MgSc5Zn4 (P4/mmm)

The starting structure is a calculated one from the Alexandria database (agm003645087).

We optimised the atoms and lattice with plane-wave r2SCAN in our DFT code, keeping the symmetry. We then ran the hybrid HSE06 (our DFT code) on the result. For comparison we relaxed it with PBEsol (our DFT code) and the machine-learned potential PET-OMat-S.

Computing times, on virtual CPUs of a shared AMD EPYC server
Method | k-points | One run
r2SCAN (our DFT code) | 9×9×2 | 55 s on 1 CPU
r2SCAN (VASP) | 9×9×2 | not given
PBEsol (our DFT code) | 9×9×2 | 19 s on 1 CPU
r2SCAN+D3(BJ)-ATM (our DFT code) | 9×9×2 | 28 s on 1 CPU
HSE06 (our DFT code) | 9×9×2 | 55 s on 6 CPUs
PET-OMat-S | n/a | under 1 s on 1 CPU
One run is the wall time to compute the 10-atom cell from scratch, at fixed geometry with those k-points, plus any analysis of its bands, orbitals and charges, which differs between methods.

HSE06 tends to make a metal's bands too wide and its moments too large, so a GGA is often nearer to measurement. The density of states is a broadened average over interpolated bands, and can be 20% or more from the value at the Fermi level itself.

The crystal is tetragonal, P4/mmm (No. 123), with a = 3.343 Å, c = 17.419 Å. Its sites are Mg 1d (1/2, 1/2, 1/2); Sc 1a (0, 0, 0), 2g (0, 0, 0.1907), 2g (0, 0, 0.3784); Zn 2h (1/2, 1/2, 0.0959), 2h (1/2, 1/2, 0.2859).

Formation energy (eV/atom): r2SCAN gives −0.347, PBEsol gives −0.313, PET-OMat-S gives −0.313
Volume per atom (Å³): r2SCAN gives 19.47, PBEsol gives 18.96, PET-OMat-S gives 19.77
Bulk modulus (GPa): PBEsol gives 71, PET-OMat-S gives 65
Density of states at E_F (states/eV per atom): r2SCAN gives 0.83, HSE06 gives 0.60, PBEsol gives 0.99
Shear modulus (GPa): PBEsol gives 38, PET-OMat-S gives 35
Debye temperature from elasticity (K): PBEsol gives 364, PET-OMat-S gives 352
Highest phonon at Γ (cm⁻¹): PBEsol gives 251, PET-OMat-S gives 248

It has no band gap in r2SCAN, and the states at the Fermi level are mainly Sc d. It has none in HSE06 either.

At 0 K, PBEsol finds no imaginary vibration at the zone centre.